Relaxed structures: Zn5S3SeTe

In Zn5S3SeTe, every Zn atom was replaced by Mg or Cd. Each began in the structure of Zn5S3SeTe, and the atoms and the lattice relaxed within its symmetry.

Zn5S3SeTe (Imm2), relaxed in LDA (VASP):
{"group": "Imm2", "cell": {"a": 3.902, "b": 3.902, "c": 27.354}, "sites": [["S", "2b", 0, 0.5, 0.0572], ["S", "2b", 0, 0.5, 0.6495], ["S", "2b", 0, 0.5, 0.845], ["Se", "2b", 0, 0.5, 0.2472], ["Te", "2b", 0, 0.5, 0.4511], ["Zn", "2a", 0, 0, 0.1034], ["Zn", "2a", 0, 0, 0.2987], ["Zn", "2a", 0, 0, 0.5109], ["Zn", "2a", 0, 0, 0.6956], ["Zn", "2a", 0, 0, 0.8913]]}

Zn5S3SeTe (Imm2), relaxed in revPBE0+SOC (our DFT code):
{"group": "Imm2", "cell": {"a": 4.007, "b": 4.007, "c": 28.188}, "sites": [["S", "2b", 0, 0.5, 0.0571], ["S", "2b", 0, 0.5, 0.6496], ["S", "2b", 0, 0.5, 0.845], ["Se", "2b", 0, 0.5, 0.2472], ["Te", "2b", 0, 0.5, 0.4511], ["Zn", "2a", 0, 0, 0.1034], ["Zn", "2a", 0, 0, 0.2986], ["Zn", "2a", 0, 0, 0.5105], ["Zn", "2a", 0, 0, 0.6959], ["Zn", "2a", 0, 0, 0.8917]]}

Zn5S3SeTe (Imm2), relaxed in HSE06 (our DFT code):
{"group": "Imm2", "cell": {"a": 3.986, "b": 3.986, "c": 28.005}, "sites": [["S", "2a", 0, 0, 0.0571], ["S", "2a", 0, 0, 0.6495], ["S", "2a", 0, 0, 0.845], ["Se", "2a", 0, 0, 0.2472], ["Te", "2a", 0, 0, 0.4511], ["Zn", "2b", 0, 0.5, 0.1034], ["Zn", "2b", 0, 0.5, 0.2986], ["Zn", "2b", 0, 0.5, 0.5106], ["Zn", "2b", 0, 0.5, 0.6958], ["Zn", "2b", 0, 0.5, 0.8916]]}

Mg5S3SeTe (Imm2), relaxed in r2SCAN (our DFT code):
{"group": "Imm2", "cell": {"a": 4.176, "b": 4.176, "c": 29.075}, "sites": [["Mg", "2b", 0, 0.5, 0.1041], ["Mg", "2b", 0, 0.5, 0.2979], ["Mg", "2b", 0, 0.5, 0.5121], ["Mg", "2b", 0, 0.5, 0.6955], ["Mg", "2b", 0, 0.5, 0.8905], ["S", "2a", 0, 0, 0.0584], ["S", "2a", 0, 0, 0.6496], ["S", "2a", 0, 0, 0.844], ["Se", "2a", 0, 0, 0.2467], ["Te", "2a", 0, 0, 0.4513]]}

Mg5S3SeTe (Imm2), relaxed in PBEsol (our DFT code):
{"group": "Imm2", "cell": {"a": 4.169, "b": 4.169, "c": 28.947}, "sites": [["Mg", "2a", 0, 0, 0.1096], ["Mg", "2a", 0, 0, 0.3047], ["Mg", "2a", 0, 0, 0.4878], ["Mg", "2a", 0, 0, 0.702], ["Mg", "2a", 0, 0, 0.896], ["S", "2b", 0, 0.5, 0.4415], ["S", "2b", 0, 0.5, 0.656], ["S", "2b", 0, 0.5, 0.8505], ["Se", "2b", 0, 0.5, 0.2533], ["Te", "2b", 0, 0.5, 0.0487]]}

Mg5S3SeTe (Imm2), relaxed in LDA (VASP):
{"group": "Imm2", "cell": {"a": 4.134, "b": 4.134, "c": 28.638}, "sites": [["Mg", "2b", 0, 0.5, 0.1041], ["Mg", "2b", 0, 0.5, 0.2979], ["Mg", "2b", 0, 0.5, 0.5124], ["Mg", "2b", 0, 0.5, 0.6953], ["Mg", "2b", 0, 0.5, 0.8903], ["S", "2a", 0, 0, 0.0586], ["S", "2a", 0, 0, 0.6495], ["S", "2a", 0, 0, 0.8439], ["Se", "2a", 0, 0, 0.2466], ["Te", "2a", 0, 0, 0.4513]]}

Mg5S3SeTe (Imm2), relaxed in revPBE0+SOC (our DFT code):
{"group": "Imm2", "cell": {"a": 4.195, "b": 4.195, "c": 29.331}, "sites": [["Mg", "2a", 0, 0, 0.104], ["Mg", "2a", 0, 0, 0.2981], ["Mg", "2a", 0, 0, 0.512], ["Mg", "2a", 0, 0, 0.6954], ["Mg", "2a", 0, 0, 0.8906], ["S", "2b", 0, 0.5, 0.0583], ["S", "2b", 0, 0.5, 0.6495], ["S", "2b", 0, 0.5, 0.8442], ["Se", "2b", 0, 0.5, 0.2467], ["Te", "2b", 0, 0.5, 0.4513]]}

Mg5S3SeTe (Imm2), relaxed in HSE06 (our DFT code):
{"group": "Imm2", "cell": {"a": 4.173, "b": 4.173, "c": 29.123}, "sites": [["Mg", "2a", 0, 0, 0.104], ["Mg", "2a", 0, 0, 0.298], ["Mg", "2a", 0, 0, 0.512], ["Mg", "2a", 0, 0, 0.6954], ["Mg", "2a", 0, 0, 0.8906], ["S", "2b", 0, 0.5, 0.0583], ["S", "2b", 0, 0.5, 0.6495], ["S", "2b", 0, 0.5, 0.8441], ["Se", "2b", 0, 0.5, 0.2467], ["Te", "2b", 0, 0.5, 0.4513]]}

Cd5S3SeTe (Imm2), relaxed in LDA (VASP):
{"group": "Imm2", "cell": {"a": 4.225, "b": 4.225, "c": 29.57}, "sites": [["Cd", "2a", 0, 0, 0.108], ["Cd", "2a", 0, 0, 0.3041], ["Cd", "2a", 0, 0, 0.4898], ["Cd", "2a", 0, 0, 0.7013], ["Cd", "2a", 0, 0, 0.8968], ["S", "2b", 0, 0.5, 0.4431], ["S", "2b", 0, 0.5, 0.6548], ["S", "2b", 0, 0.5, 0.8505], ["Se", "2b", 0, 0.5, 0.2527], ["Te", "2b", 0, 0.5, 0.0489]]}

Cd5S3SeTe (Imm2), relaxed in revPBE0+SOC (our DFT code):
{"group": "Imm2", "cell": {"a": 4.325, "b": 4.325, "c": 30.45}, "sites": [["Cd", "2b", 0, 0.5, 0.1032], ["Cd", "2b", 0, 0.5, 0.2986], ["Cd", "2b", 0, 0.5, 0.51], ["Cd", "2b", 0, 0.5, 0.6961], ["Cd", "2b", 0, 0.5, 0.8922], ["S", "2a", 0, 0, 0.0568], ["S", "2a", 0, 0, 0.6496], ["S", "2a", 0, 0, 0.8452], ["Se", "2a", 0, 0, 0.2473], ["Te", "2a", 0, 0, 0.4511]]}
